Relaxed structures: LaSc2Zn

One point defect at a time was put into LaSc2Zn: La-on-Sc antisite; Zn vacancy; La vacancy. The perfect cell has 32 atoms. Its lattice was held, and the atoms relaxed.

LaSc2Zn (P4/mmm), relaxed in r2SCAN:
{"group": "P4/mmm", "cell": {"a": 3.377, "c": 8.665}, "sites": [["La", "1a", 0, 0, 0], ["Sc", "2h", 0.5, 0.5, 0.3123], ["Zn", "1b", 0, 0, 0.5]]}

LaSc2Zn (P4/mmm), relaxed in PBEsol:
{"group": "P4/mmm", "cell": {"a": 3.362, "c": 8.237}, "sites": [["La", "1a", 0, 0, 0], ["Sc", "2h", 0.5, 0.5, 0.306], ["Zn", "1b", 0, 0, 0.5]]}

LaSc2Zn (P4/mmm), relaxed in r2SCAN+D3(BJ):
{"group": "P4/mmm", "cell": {"a": 3.353, "c": 8.545}, "sites": [["La", "1a", 0, 0, 0], ["Sc", "2h", 0.5, 0.5, 0.3107], ["Zn", "1b", 0, 0, 0.5]]}

A neutral La-on-Sc antisite in LaSc2Zn (P4/mmm), 32-atom cell, relaxed in r2SCAN:
{"group": "I4mm", "cell": {"a": 9.55, "c": 17.33}, "sites": [["La", "2a", 0, 0, 0.1336], ["La", "8d", 0, 0.2545, 0.4989], ["La", "8d", 0, 0.2676, 0], ["Sc", "2a", 0, 0, 0.3414], ["Sc", "2a", 0, 0, 0.6566], ["Sc", "2a", 0, 0, 0.8486], ["Sc", "4b", 0, 0.5, 0.1582], ["Sc", "4b", 0, 0.5, 0.3437], ["Sc", "8c", 0.2467, 0.2467, 0.6569], ["Sc", "8c", 0.2499, 0.2499, 0.3444], ["Zn", "8d", 0, 0.2466, 0.7522], ["Zn", "8d", 0, 0.252, 0.2516]]}

A neutral La-on-Sc antisite in LaSc2Zn (P4/mmm), 32-atom cell, relaxed in PBEsol:
{"group": "I4mm", "cell": {"a": 9.51, "c": 16.475}, "sites": [["La", "2a", 0, 0, 0.1342], ["La", "8d", 0, 0.255, 0.4986], ["La", "8d", 0, 0.2616, 0.0001], ["Sc", "2a", 0, 0, 0.3457], ["Sc", "2a", 0, 0, 0.6526], ["Sc", "2a", 0, 0, 0.8504], ["Sc", "4b", 0, 0.5, 0.1549], ["Sc", "4b", 0, 0.5, 0.3462], ["Sc", "8c", 0.2477, 0.2477, 0.6536], ["Sc", "8c", 0.2495, 0.2495, 0.8477], ["Zn", "8d", 0, 0.2468, 0.7508], ["Zn", "8d", 0, 0.2523, 0.253]]}

A neutral La-on-Sc antisite in LaSc2Zn (P4/mmm), 32-atom cell, relaxed in r2SCAN+D3(BJ):
{"group": "I4mm", "cell": {"a": 9.484, "c": 17.09}, "sites": [["La", "2a", 0, 0, 0.1293], ["La", "8d", 0, 0.2533, 0.499], ["La", "8d", 0, 0.2704, 0.0006], ["Sc", "2a", 0, 0, 0.3422], ["Sc", "2a", 0, 0, 0.6557], ["Sc", "2a", 0, 0, 0.851], ["Sc", "4b", 0, 0.5, 0.1582], ["Sc", "4b", 0, 0.5, 0.3435], ["Sc", "8c", 0.2475, 0.2475, 0.6563], ["Sc", "8c", 0.2498, 0.2498, 0.8452], ["Zn", "8d", 0, 0.2449, 0.7524], ["Zn", "8d", 0, 0.2495, 0.2511]]}

A neutral Zn vacancy in LaSc2Zn (P4/mmm), 32-atom cell, relaxed in r2SCAN:
{"group": "I4/mmm", "cell": {"a": 9.55, "c": 17.33}, "sites": [["La", "4d", 0, 0.5, 0.25], ["La", "4e", 0, 0, 0.2558], ["La", "8f", 0.25, 0.25, 0.25], ["Sc", "16n", 0, 0.2464, 0.0918], ["Sc", "16n", 0, 0.251, 0.4058], ["Zn", "2b", 0, 0, 0.5], ["Zn", "4c", 0, 0.5, 0], ["Zn", "8h", 0.2494, 0.2494, 0.5]]}

A neutral Zn vacancy in LaSc2Zn (P4/mmm), 32-atom cell, relaxed in PBEsol:
{"group": "I4/mmm", "cell": {"a": 9.51, "c": 16.475}, "sites": [["La", "4d", 0, 0.5, 0.25], ["La", "4e", 0, 0, 0.2559], ["La", "8f", 0.25, 0.25, 0.25], ["Sc", "16n", 0, 0.2466, 0.0951], ["Sc", "16n", 0, 0.2509, 0.4029], ["Zn", "2b", 0, 0, 0.5], ["Zn", "4c", 0, 0.5, 0], ["Zn", "8h", 0.2492, 0.2492, 0.5]]}

A neutral Zn vacancy in LaSc2Zn (P4/mmm), 32-atom cell, relaxed in r2SCAN+D3(BJ):
{"group": "I4/mmm", "cell": {"a": 9.484, "c": 17.09}, "sites": [["La", "4d", 0, 0.5, 0.25], ["La", "4e", 0, 0, 0.2562], ["La", "8f", 0.25, 0.25, 0.25], ["Sc", "16n", 0, 0.2455, 0.0922], ["Sc", "16n", 0, 0.2512, 0.405], ["Zn", "2b", 0, 0, 0.5], ["Zn", "4c", 0, 0.5, 0], ["Zn", "8h", 0.249, 0.249, 0.5]]}

A neutral La vacancy in LaSc2Zn (P4/mmm), 32-atom cell, relaxed in r2SCAN:
{"group": "I4/mmm", "cell": {"a": 9.55, "c": 17.33}, "sites": [["La", "2b", 0, 0, 0.5], ["La", "4c", 0, 0.5, 0], ["La", "8h", 0.2255, 0.2255, 0], ["Sc", "16n", 0, 0.2516, 0.3466], ["Sc", "16n", 0, 0.2529, 0.1605], ["Zn", "4d", 0, 0.5, 0.25], ["Zn", "4e", 0, 0, 0.259], ["Zn", "8f", 0.25, 0.25, 0.25]]}

A neutral La vacancy in LaSc2Zn (P4/mmm), 32-atom cell, relaxed in PBEsol:
{"group": "I4/mmm", "cell": {"a": 9.51, "c": 16.475}, "sites": [["La", "2b", 0, 0, 0.5], ["La", "4c", 0, 0.5, 0], ["La", "8h", 0.2345, 0.2345, 0], ["Sc", "16n", 0, 0.2514, 0.3494], ["Sc", "16n", 0, 0.2529, 0.1566], ["Zn", "4d", 0, 0.5, 0.25], ["Zn", "4e", 0, 0, 0.2568], ["Zn", "8f", 0.25, 0.25, 0.25]]}

A neutral La vacancy in LaSc2Zn (P4/mmm), 32-atom cell, relaxed in r2SCAN+D3(BJ):
{"group": "I4/mmm", "cell": {"a": 9.484, "c": 17.09}, "sites": [["La", "2b", 0, 0, 0.5], ["La", "4c", 0, 0.5, 0], ["La", "8h", 0.2252, 0.2252, 0], ["Sc", "16n", 0, 0.2515, 0.3474], ["Sc", "16n", 0, 0.2524, 0.1593], ["Zn", "4d", 0, 0.5, 0.25], ["Zn", "4e", 0, 0, 0.2589], ["Zn", "8f", 0.25, 0.25, 0.25]]}
